Relaxed structures: SnGe2Si13

One point defect at a time was put into SnGe2Si13: Ge-on-Si antisite (site 3 of 9); Ge vacancy (next to 1 Ge and 3 Si); Ge vacancy (next to 1 Ge, 2 Si and 1 Sn). The perfect cell has 32 atoms. Its lattice was held, and the atoms relaxed.

SnGe2Si13 (Cm), relaxed in r2SCAN:
{"group": "Cm", "cell": {"a": 12.893, "b": 7.798, "c": 9.332, "beta": 133.63}, "sites": [["Ge", "2a", 0.1991, 0, 0.8257], ["Ge", "2a", 0.3132, 0, 0.1683], ["Si", "2a", 0.1163, 0.5, 0.1693], ["Si", "2a", 0.1923, 0.5, 0.8304], ["Si", "2a", 0.3034, 0.5, 0.1683], ["Si", "2a", 0.369, 0.5, 0.8143], ["Si", "2a", 0.3896, 0, 0.8321], ["Si", "4b", 0.049, 0.2507, 0.665], ["Si", "4b", 0.1375, 0.2622, 0.3439], ["Si", "4b", 0.3647, 0.2521, 0.6666], ["Si", "4b", 0.4514, 0.2524, 0.3381], ["Sn", "2a", 0.1118, 0, 0.1644]]}

SnGe2Si13 (Cm), relaxed in r2SCAN+rVV10:
{"group": "Cm", "cell": {"a": 12.872, "b": 7.781, "c": 9.314, "beta": 133.64}, "sites": [["Ge", "2a", 0.1992, 0, 0.8256], ["Ge", "2a", 0.3132, 0, 0.1681], ["Si", "2a", 0.1163, 0.5, 0.1692], ["Si", "2a", 0.1924, 0.5, 0.8305], ["Si", "2a", 0.3033, 0.5, 0.1683], ["Si", "2a", 0.3689, 0.5, 0.8143], ["Si", "2a", 0.3896, 0, 0.8321], ["Si", "4b", 0.049, 0.2506, 0.6651], ["Si", "4b", 0.1375, 0.2622, 0.3439], ["Si", "4b", 0.3648, 0.2521, 0.6667], ["Si", "4b", 0.4514, 0.2525, 0.3381], ["Sn", "2a", 0.1119, 0, 0.1643]]}

A neutral Ge-on-Si antisite (site 3 of 9) in SnGe2Si13 (Cm), 32-atom cell, relaxed in r2SCAN:
32
Lattice="0 -7.7979 0 -0.0037 3.8989 -6.7551 12.8932 0 0.007" pbc="T T T"
Sn 0.381 -3.898 -5.645
Ge 2.952 -3.9 -5.617
Si 6.856 -3.897 -5.608
Si 9.27 -3.897 -5.613
Si 0.407 0.002 -5.612
Si 2.826 0.002 -5.617
Sn 6.828 -0.003 -5.64
Ge 9.397 -0.002 -5.612
Si 10.089 -1.969 -4.466
Si 3.638 -1.931 -4.468
Si 3.65 1.93 -4.492
Si 10.079 1.968 -4.468
Si 6 -2.046 -4.429
Si 12.451 -1.853 -4.426
Si 12.439 1.855 -4.431
Si 6.007 2.045 -4.433
Si 0.366 -5.864 -2.252
Si 9.235 -5.853 -2.258
Ge 2.782 -5.843 -2.261
Si 2.79 -1.955 -2.259
Si 6.855 -1.966 -2.25
Si 0.404 -1.933 -2.251
Si 9.237 -1.944 -2.26
Si 6.849 -5.832 -2.248
Si 5.96 -3.896 -1.25
Ge 10.133 -3.897 -1.171
Ge 3.704 -0.024 -1.162
Si 12.392 -0.004 -1.244
Si 3.583 -3.878 -1.131
Si 12.545 -3.895 -1.126
Si 6.113 -0.003 -1.13
Si 10.014 -0.002 -1.139

A neutral Ge-on-Si antisite (site 3 of 9) in SnGe2Si13 (Cm), 32-atom cell, relaxed in PBEsol:
32
Lattice="0 -7.7824 0 -0.0041 3.8912 -6.7413 12.8574 0 0.0077" pbc="T T T"
Sn 0.378 -3.892 -5.635
Ge 2.949 -3.893 -5.608
Si 6.838 -3.89 -5.595
Si 9.244 -3.889 -5.6
Si 0.406 0.003 -5.601
Si 2.818 0.001 -5.604
Sn 6.807 -0.001 -5.632
Ge 9.374 -0.004 -5.602
Si 10.059 -1.968 -4.453
Si 3.625 -1.925 -4.456
Si 3.641 1.924 -4.484
Si 10.049 1.967 -4.459
Si 5.981 -2.041 -4.421
Si 12.416 -1.848 -4.417
Si 12.404 1.85 -4.418
Si 5.992 2.043 -4.418
Ge 2.773 -5.832 -2.258
Si 9.21 -5.84 -2.254
Si 2.781 -1.95 -2.253
Si 9.21 -1.941 -2.254
Si 0.363 -5.854 -2.243
Si 6.832 -5.82 -2.239
Si 6.836 -1.964 -2.247
Si 0.403 -1.927 -2.247
Si 5.937 -3.888 -1.25
Ge 10.11 -3.889 -1.172
Ge 3.701 -0.023 -1.165
Si 12.35 -0.006 -1.242
Si 3.567 -3.87 -1.127
Si 12.518 -3.886 -1.122
Si 6.106 -0.005 -1.126
Si 9.978 -0.001 -1.136

A neutral Ge vacancy (next to 1 Ge and 3 Si) in SnGe2Si13 (Cm), 32-atom cell, relaxed in r2SCAN (doubtful: the cell, or its vacuum, may be too small for this result):
31
Lattice="0 -7.7979 0 -0.0037 3.8989 -6.7551 12.8932 0 0.007" pbc="T T T"
Ge 9.908 0 -6.12
Sn 7.134 0 -5.836
Ge 2.965 -3.899 -5.555
Si 6.818 -3.899 -5.623
Si 9.243 -3.899 -5.553
Si 2.832 0 -5.582
Sn 0.401 -3.899 -5.493
Si 0.439 0 -5.373
Si 10.148 -1.888 -4.591
Si 10.148 1.888 -4.591
Si 6.028 -1.956 -4.546
Si 6.028 1.956 -4.546
Si 3.64 -1.91 -4.437
Si 3.64 1.91 -4.437
Si 12.465 -1.884 -4.234
Si 12.465 1.884 -4.234
Si 9.003 -1.216 -2.655
Si 9.003 1.216 -2.655
Si 6.783 -5.916 -2.345
Si 6.783 -1.882 -2.345
Si 2.743 -5.803 -2.2
Si 2.743 -1.995 -2.2
Si 0.305 -5.773 -2.027
Si 0.305 -2.025 -2.027
Si 6.037 -3.899 -1.363
Si 3.635 -3.899 -1.105
Ge 3.592 0 -1.134
Si 6.001 0 -1.139
Si 12.456 0 -1.107
Si 10.119 0 -0.995
Si 12.276 -3.899 -0.747

A neutral Ge vacancy (next to 1 Ge and 3 Si) in SnGe2Si13 (Cm), 32-atom cell, relaxed in PBEsol (doubtful: the cell, or its vacuum, may be too small for this result):
31
Lattice="0 -7.7824 0 -0.0041 3.8912 -6.7413 12.8574 0 0.0077" pbc="T T T"
Ge 9.909 0 -6.135
Sn 7.148 0 -5.812
Si 6.79 -3.891 -5.603
Si 2.817 0 -5.572
Sn 0.4 -3.891 -5.486
Ge 2.965 -3.891 -5.547
Si 9.208 -3.891 -5.548
Si 0.433 0 -5.346
Si 10.118 -1.884 -4.598
Si 10.118 1.884 -4.598
Si 6.01 -1.942 -4.535
Si 6.01 1.942 -4.535
Si 3.626 -1.903 -4.426
Si 3.626 1.903 -4.426
Si 12.428 -1.886 -4.215
Si 12.428 1.886 -4.215
Si 8.973 -1.216 -2.663
Si 8.973 1.216 -2.663
Si 6.758 -5.902 -2.334
Si 6.758 -1.88 -2.334
Si 2.732 -5.785 -2.197
Si 2.732 -1.997 -2.197
Si 0.304 -5.747 -2.012
Si 0.304 -2.035 -2.012
Si 6.023 -3.891 -1.346
Si 3.629 -3.891 -1.097
Ge 3.579 0 -1.143
Si 5.987 0 -1.129
Si 12.429 0 -1.114
Si 10.094 0 -0.999
Si 12.23 -3.891 -0.731

A neutral Ge vacancy (next to 1 Ge, 2 Si and 1 Sn) in SnGe2Si13 (Cm), 32-atom cell, relaxed in r2SCAN:
31
Lattice="0 -7.7979 0 -0.0037 3.8989 -6.7551 12.8932 0 0.007" pbc="T T T"
Sn 1.209 -3.899 -5.601
Si 6.799 -3.899 -5.631
Si 9.235 -3.899 -5.621
Si 0.368 0 -5.619
Si 2.76 0 -5.648
Sn 6.788 0 -5.602
Ge 9.413 0 -5.576
Si 5.868 -2.073 -4.452
Si 10.151 -2.011 -4.487
Si 12.568 -1.962 -4.481
Si 3.469 -1.945 -4.482
Si 3.469 1.945 -4.482
Si 10.151 2.011 -4.487
Si 12.568 1.962 -4.481
Si 5.868 2.073 -4.452
Si 9.253 -5.871 -2.273
Si 2.73 -5.819 -2.255
Si 6.807 -5.845 -2.279
Si 2.73 -1.978 -2.255
Si 6.807 -1.953 -2.279
Si 9.253 -1.927 -2.273
Si 0.365 -5.861 -2.239
Si 0.365 -1.937 -2.239
Si 5.975 -3.899 -1.245
Ge 10.081 -3.899 -1.163
Si 3.585 -3.899 -1.149
Si 12.5 -3.899 -1.124
Ge 3.529 0 -1.141
Si 5.994 0 -1.137
Si 10.087 0 -1.105
Si 12.536 0 -1.093

A neutral Ge vacancy (next to 1 Ge, 2 Si and 1 Sn) in SnGe2Si13 (Cm), 32-atom cell, relaxed in PBEsol:
31
Lattice="0 -7.7824 0 -0.0041 3.8912 -6.7413 12.8574 0 0.0077" pbc="T T T"
Sn 1.38 -3.891 -5.582
Si 6.788 -3.891 -5.621
Si 9.208 -3.891 -5.612
Si 0.372 0 -5.614
Si 2.764 0 -5.635
Sn 6.751 0 -5.574
Ge 9.381 0 -5.556
Si 3.415 -1.994 -4.51
Si 10.135 -2.013 -4.476
Si 12.55 -1.977 -4.482
Si 3.415 1.994 -4.51
Si 10.135 2.013 -4.476
Si 12.55 1.977 -4.482
Si 5.821 -2.085 -4.446
Si 5.821 2.085 -4.446
Si 9.215 -5.865 -2.272
Si 2.736 -5.817 -2.255
Si 6.772 -5.839 -2.274
Si 2.736 -1.965 -2.255
Si 6.772 -1.944 -2.274
Si 9.215 -1.917 -2.272
Si 0.371 -5.846 -2.232
Si 0.371 -1.937 -2.232
Si 3.567 -3.891 -1.152
Si 5.954 -3.891 -1.239
Ge 10.037 -3.891 -1.164
Si 12.458 -3.891 -1.122
Ge 3.48 0 -1.067
Si 5.955 0 -1.122
Si 10.068 0 -1.105
Si 12.514 0 -1.071

A neutral Ge vacancy (next to 1 Ge, 2 Si and 1 Sn) in SnGe2Si13 (Cm), 32-atom cell, relaxed in r2SCAN+rVV10:
31
Lattice="0 -7.7811 0 -0.0037 3.8906 -6.7402 12.8715 0 0.0071" pbc="T T T"
Sn 1.275 -3.891 -5.588
Si 6.79 -3.891 -5.62
Si 9.217 -3.891 -5.61
Si 0.369 0 -5.609
Si 2.757 0 -5.635
Sn 6.773 0 -5.585
Ge 9.395 0 -5.561
Si 3.449 -1.958 -4.484
Si 10.138 -2.009 -4.478
Si 12.553 -1.965 -4.475
Si 3.449 1.958 -4.484
Si 10.138 2.009 -4.478
Si 12.553 1.965 -4.475
Si 5.848 -2.074 -4.445
Si 5.848 2.074 -4.445
Si 9.233 -5.86 -2.269
Si 6.79 -5.834 -2.275
Si 6.79 -1.947 -2.275
Si 9.233 -1.921 -2.269
Si 0.366 -5.846 -2.233
Si 2.728 -5.809 -2.249
Si 2.728 -1.973 -2.249
Si 0.366 -1.935 -2.233
Si 5.966 -3.891 -1.24
Ge 10.056 -3.891 -1.16
Si 3.579 -3.891 -1.146
Si 12.473 -3.891 -1.121
Ge 3.509 0 -1.117
Si 5.974 0 -1.13
Si 10.073 0 -1.102
Si 12.52 0 -1.084
